Magnetic moments of FeCo3Ge2O8 (C2/m)

The starting structure is that of Co2SiO4 (Imma), with the Co on one of its sites replaced by Fe, and Si replaced by Ge.

Method
VASP relaxed the atoms and the lattice in PBE+U, with PBE PAW potentials (O, Fe_pv, Co, Ge_d), a 520 eV cutoff, Gaussian smearing of 0.05 eV, U = 5.3 eV on Fe d, U = 3.32 eV on Co d and 5×5×5 k-points along the computed cell's own vectors. r2SCAN was run once at that geometry, with no U, from the same starting spins. The spins are collinear and spin–orbit coupling is left out, so no moment has an orbital part. An atom's moment is the part within a sphere round it, so the atoms' moments needn't add up to the cell's. In a test, such moments on V to Ni lay typically 0.2 to 0.4 μB from measured ordered moments. In a test, a search of spin orders like the one below ended with antiparallel spins for three in four known antiferromagnets, and with parallel ones for seven in eight ferromagnets.

Computing times, on virtual CPUs of a shared Intel Xeon server
Method | k-points | Work | Runs | Total CPU time
PBE+U (VASP) | 5×5×5 | 1 cell of 28 atoms, relaxed | 9 | 51 h
r2SCAN (VASP) | 5×5×5 | 1 cell of 28 atoms, fixed geometry | 1 | 38 h
A total includes any relaxation, mostly from another method's geometry, and further runs for band edges, spin states, other properties or references, whose cells and meshes can differ.

The relaxed crystal lies within 0.1 Å of the higher symmetry Imma. In a test of crystals so near a higher symmetry, about one in twenty had stopped over 1 meV per atom short of its minimum. The PBE+U formation energy is against the pure elements, each relaxed by the same method but with no U on Fe or Co. It includes the fitted corrections of Wang et al. (2021) that the Materials Project uses: −0.687 eV for each O, −2.256 eV for each Fe and −1.638 eV for each Co. In a test on known compounds, such values lay typically 0.05 eV per atom from measured enthalpies, and over 0.18 in one case of ten. It doesn't show whether the crystal is stable against other compounds.

Results
Net spin moment of the 28-atom cell: PBE+U gives 2.00 μB, r2SCAN gives 2.01 μB
Formation energy: PBE+U gives −1.700 eV/atom
Volume: PBE+U gives 10.91 Å³ per atom

In PBE+U the state given has antiparallel spins that don't cancel, and a gap at the computed k-points. Its spins started with sizes of 5 μB on Fe and 4 μB on Co. The crystal was first relaxed from a start with parallel spins, and two other patterns of signs were then tried at that geometry. The lower lay 80 meV per atom of Co or Fe below the first state, so it was relaxed in its turn and is the one given. The first had parallel spins, with a net moment of 26.00 μB for this cell. An order that wasn't tried may lie lower. The relaxation kept the symmetry of the atoms and their starting spins. Any distortions of under 0.02 Å were then averaged out. The crystal started in the space group Imma and ended in C2/m. That change may belong to this one state at 0 K, and need not be seen in a sample.

Structure
The crystal is monoclinic (C2/m). Its 28-atom cell in JSON:
{"lattice_angstrom": [[-2.9774, 5.9723, 4.2992], [2.975, -5.9723, 4.2975], [2.9774, 5.9723, -4.2992]], "species": ["O", "O", "O", "O", "O", "O", "O", "O", "O", "O", "O", "O", "O", "O", "O", "O", "Fe", "Fe", "Co", "Co", "Co", "Co", "Co", "Co", "Ge", "Ge", "Ge", "Ge"], "fractional": [[0.8782, 0.7459, 0.6221], [0.1245, 0.7525, 0.8722], [0.6197, 0.2475, 0.8721], [0.3762, 0.2541, 0.6323], [0.1218, 0.2541, 0.3779], [0.8755, 0.2475, 0.1278], [0.3803, 0.7525, 0.1279], [0.6238, 0.7459, 0.3677], [0.7496, 0.7504, 0.9958], [0.2504, 0.2496, 0.0042], [0.2546, 0.7504, 0.5007], [0.7454, 0.2496, 0.4993], [0.9759, 0.2275, 0.7516], [0.0241, 0.7725, 0.2484], [0.4753, 0.7248, 0.7495], [0.5247, 0.2752, 0.2505], [0.273, 0.024, 0.251], [0.727, 0.976, 0.749], [0.8786, 0.5, 0.8786], [0.1213, 0.0, 0.6213], [0.1214, 0.5, 0.1214], [0.8787, 0.0, 0.3787], [0.0, 0.0, 0.0], [0.5, 0.0, 0.5], [0.4993, 0.3814, 0.1158], [0.5007, 0.6186, 0.8842], [0.7656, 0.3814, 0.3822], [0.2344, 0.6186, 0.6178]]}

Spin moments in μB, in the same order of atoms:
PBE+U: −0.04 0.01 0.01 −0.04 −0.04 0.01 0.01 −0.04 −0.02 −0.02 −0.02 −0.02 0.03 0.03 0.01 0.01 3.74 3.74 2.70 −2.70 2.70 −2.70 −2.72 −2.72 0.00 0.00 0.00 0.00
r2SCAN: −0.03 0.03 0.03 −0.03 −0.03 0.03 0.03 −0.03 −0.03 −0.03 −0.03 −0.03 0.04 0.04 0.02 0.02 3.65 3.65 2.63 −2.65 2.63 −2.65 −2.67 −2.67 0.00 0.00 0.00 0.00